Crystal record: PbCaSb4O12 (P-31m)

PbCaSb4O12 was built from BaCaSb4O12 (P-31m; itself made from CaSb2O6 by substitution) by replacing Ba by Pb.

We optimised the atoms and lattice with plane-wave PBEsol in VASP, keeping the symmetry. We then ran the hybrid HSE06@PBE (GPAW) on the result. For comparison we relaxed it with the machine-learned potential MACE-MPA-0.

Computing times, on virtual CPUs of a shared server
Method | k-points | One run
PBEsol (VASP) | 5×5×2 | not given
r2SCAN (VASP) | 5×5×2 | not given
HSE06@PBE (GPAW) | 3×3×1 | 2 min on 6 CPUs
MACE-MPA-0 | n/a | under 1 s on 1 CPU
One run is the wall time to compute the 18-atom cell from scratch, at fixed geometry with those k-points, plus any analysis of its bands, orbitals and charges, which differs between methods.

The HSE06@PBE k-mesh misses a band edge, which was reached by a step of 0.52 eV along the PBEsol bands. Spin-orbit coupling is left out of the properties listed below, though the crystal holds Pb.

Band gap (eV): PBEsol gives 2.33, HSE06@PBE gives 3.63
Formation energy (eV/atom): PBEsol gives −1.762, MACE-MPA-0 gives −1.852
Volume per atom (Å³): PBEsol gives 14.05, MACE-MPA-0 gives 14.56
Bulk modulus (GPa): MACE-MPA-0 gives 93

In PBEsol the gap is indirect; the valence edge is mainly O p and Pb s.

At 0 K, MACE-MPA-0 finds no imaginary vibration in a supercell of 72 atoms.

The crystal is trigonal (P-31m). Its primitive cell in POSCAR format:
PbCaSb4O12
1.0
-5.3023 0 0
2.6512 -4.592 0
0 0 10.3882
O Ca Sb Pb
12 1 4 1
Direct
0.3662 0.3662 0.3648
0.6338 0 0.3648
0 0.6338 0.3648
0.3793 0 0.1513
0 0.3793 0.1513
0.6207 0.6207 0.1513
0.3793 0.3793 0.8487
0.6207 0 0.8487
0 0.6207 0.8487
0.3662 0 0.6352
0 0.3662 0.6352
0.6338 0.6338 0.6352
0 0 0.5
0.3333 0.6667 0.2593
0.6667 0.3333 0.2593
0.3333 0.6667 0.7407
0.6667 0.3333 0.7407
0 0 0